Relaxed structures: Ge4S2SeTe

In Ge4S2SeTe, every Ge atom was replaced by Sn or Pb. Each began in the structure of Ge4S2SeTe, and the atoms and the lattice relaxed within its symmetry.

Ge4S2SeTe (Pm), relaxed in rev-vdW-DF2 (VASP):
{"group": "Pm", "cell": {"a": 4.46, "b": 3.867, "c": 21.966, "beta": 90.36}, "sites": [["Ge", "1a", 0.602, 0, 0.1886], ["Ge", "1a", 0.636, 0, 0.692], ["Ge", "1a", 0.875, 0, 0.431], ["Ge", "1a", 0.9431, 0, 0.9375], ["Ge", "1b", 0.0486, 0.5, 0.5687], ["Ge", "1b", 0.1358, 0.5, 0.0656], ["Ge", "1b", 0.3717, 0.5, 0.3117], ["Ge", "1b", 0.387, 0.5, 0.8055], ["S", "1a", 0.0163, 0, 0.3244], ["S", "1a", 0.4886, 0, 0.0799], ["S", "1b", 0.5182, 0.5, 0.4186], ["S", "1b", 0.9869, 0.5, 0.6781], ["Se", "1a", 0.0043, 0, 0.8206], ["Se", "1b", 0.9915, 0.5, 0.1792], ["Te", "1a", 0.4846, 0, 0.5679], ["Te", "1b", 0.5105, 0.5, 0.9308]]}

Sn4S2SeTe (Pm), relaxed in rev-vdW-DF2 (VASP):
{"group": "Pm", "cell": {"a": 4.566, "b": 4.168, "c": 23.209, "beta": 90.5}, "sites": [["S", "1a", 0.5101, 0, 0.0786], ["S", "1a", 0.9989, 0, 0.3231], ["S", "1b", 0.0079, 0.5, 0.6766], ["S", "1b", 0.5011, 0.5, 0.4215], ["Se", "1a", 0.9766, 0, 0.8217], ["Se", "1b", 0.0168, 0.5, 0.1807], ["Sn", "1a", 0.6042, 0, 0.1911], ["Sn", "1a", 0.6413, 0, 0.6939], ["Sn", "1a", 0.8803, 0, 0.4335], ["Sn", "1a", 0.9419, 0, 0.9432], ["Sn", "1b", 0.0428, 0.5, 0.5622], ["Sn", "1b", 0.1362, 0.5, 0.0642], ["Sn", "1b", 0.3739, 0.5, 0.8019], ["Sn", "1b", 0.3764, 0.5, 0.3107], ["Te", "1a", 0.505, 0, 0.568], ["Te", "1b", 0.4865, 0.5, 0.9291]]}

Pb4S2SeTe (Pm), relaxed in rev-vdW-DF2 (VASP):
{"group": "Pm", "cell": {"a": 4.356, "b": 4.347, "c": 25.124, "beta": 90.18}, "sites": [["Pb", "1a", 0.7416, 0, 0.0458], ["Pb", "1a", 0.7506, 0, 0.8064], ["Pb", "1a", 0.7586, 0, 0.3086], ["Pb", "1a", 0.781, 0, 0.5721], ["Pb", "1b", 0.248, 0.5, 0.4272], ["Pb", "1b", 0.2513, 0.5, 0.1925], ["Pb", "1b", 0.2606, 0.5, 0.9298], ["Pb", "1b", 0.2676, 0.5, 0.684], ["S", "1a", 0.7313, 0, 0.9332], ["S", "1a", 0.7413, 0, 0.6922], ["S", "1b", 0.2408, 0.5, 0.3142], ["S", "1b", 0.2461, 0.5, 0.5729], ["Se", "1a", 0.748, 0, 0.1927], ["Se", "1b", 0.2443, 0.5, 0.8138], ["Te", "1a", 0.7478, 0, 0.4472], ["Te", "1b", 0.2413, 0.5, 0.0674]]}
